Relaxed structures: InGaSb2

Superlattices of InGaSb2 and InAlSb2 were built with (0001) interfaces. Each has n planes of Ga and then n of Al, and n was varied. Indices refer to the conventional cell of the ordered crystal (R3m). On the cubic axes of the simpler crystal in which Ga and In aren't told apart, (0001) is of the type {111}. Each stands free: its atoms and lattice relaxed, so the two kinds of layer share one in-plane lattice. The two pure crystals are given unstrained, in the same structure.

In2AlGaSb4 (R3m), 1 + 1 superlattice, relaxed in PBE (VASP):
{"group": "R3m", "cell": {"a": 4.549, "c": 44.553}, "sites": [["Al", "3a", 0, 0, 0.2498], ["Ga", "3a", 0, 0, 0.7498], ["In", "3a", 0, 0, 0.0003], ["In", "3a", 0, 0, 0.5002], ["Sb", "3a", 0, 0, 0.0646], ["Sb", "3a", 0, 0, 0.3103], ["Sb", "3a", 0, 0, 0.5647], ["Sb", "3a", 0, 0, 0.8103]]}

In2AlGaSb4 (R3m), 2 + 2 superlattice, relaxed in PBE (VASP):
{"group": "R3m", "cell": {"a": 4.549, "c": 89.118}, "sites": [["Al", "3a", 0, 0, 0.6249], ["Al", "3a", 0, 0, 0.875], ["Ga", "3a", 0, 0, 0.1249], ["Ga", "3a", 0, 0, 0.3749], ["In", "3a", 0, 0, 0.0002], ["In", "3a", 0, 0, 0.2502], ["In", "3a", 0, 0, 0.5002], ["In", "3a", 0, 0, 0.7501], ["Sb", "3a", 0, 0, 0.0323], ["Sb", "3a", 0, 0, 0.1551], ["Sb", "3a", 0, 0, 0.2823], ["Sb", "3a", 0, 0, 0.4051], ["Sb", "3a", 0, 0, 0.5324], ["Sb", "3a", 0, 0, 0.6551], ["Sb", "3a", 0, 0, 0.7823], ["Sb", "3a", 0, 0, 0.9052]]}
